Computed properties of B2Nb2SO7 (Cm)

B2Nb2SO7 was built from BTaO4 (I41/amd) by replacing Ta by Nb, then replacing 12.5% of the O by S in an ordered pattern.

Method
PBEsol: plane-wave DFT (VASP), gave the structure
PBE0@PBE: hybrid DFT (GPAW), at the PBEsol geometry
MACE-MPA-0: machine-learned potential, relaxed for itself

Computing times, on virtual CPUs of a shared server
Method | k-points | One run
PBEsol (VASP) | 6×6×6 | not given
r2SCAN (VASP) | 6×6×6 | not given
PBE0@PBE (GPAW) | 4×4×4 | 5.2 min on 8 CPUs
MACE-MPA-0 | n/a | under 1 s on 1 CPU
One run is the wall time to compute the 12-atom cell from scratch, at fixed geometry with those k-points, plus any analysis of its bands, orbitals and charges, which differs between methods.

The PBE0@PBE k-mesh misses a band edge, which was reached by a step of 0.21 eV along the PBEsol bands. The formation energy's elemental references include the S8 molecule.

Properties
Band gap (eV): PBEsol gives 1.10, PBE0@PBE gives 3.14
Formation energy (eV/atom): PBEsol gives −2.295, MACE-MPA-0 gives −2.248
Volume per atom (Å³): PBEsol gives 10.00, MACE-MPA-0 gives 10.87
Bulk modulus (GPa): MACE-MPA-0 gives 127

In PBEsol the gap is indirect; the valence edge is mainly S p and O p; the conduction edge is mainly Nb d.

Stability
At 0 K, MACE-MPA-0 finds no imaginary vibration in a supercell of 48 atoms. Its PBEsol energy of mixing from BNbO4 and BNbS4 in the I41/amd structure is +167 meV/atom.

Structure
data_B2Nb2SO7
_symmetry_space_group_name_H-M 'Cm'
_symmetry_Int_Tables_number 8
_cell_length_a 8.623
_cell_length_b 6.259
_cell_length_c 5.602
_cell_angle_alpha 90
_cell_angle_beta 127.46
_cell_angle_gamma 90
loop_
_atom_site_label
_atom_site_fract_x
_atom_site_fract_y
_atom_site_fract_z
B1 0.9664 0 0.9478
B2 0.5076 0 0.2613
S1 0.1888 0 0.3563
O1 0.0127 0.3228 0.4456
O2 0.4813 0.3236 0.7958
O3 0.3535 0 0.9391
O4 0.682 0 0.252
O5 0.8196 0 0.9961
Nb1 0.9745 0 0.4831
Nb2 0.5195 0 0.7814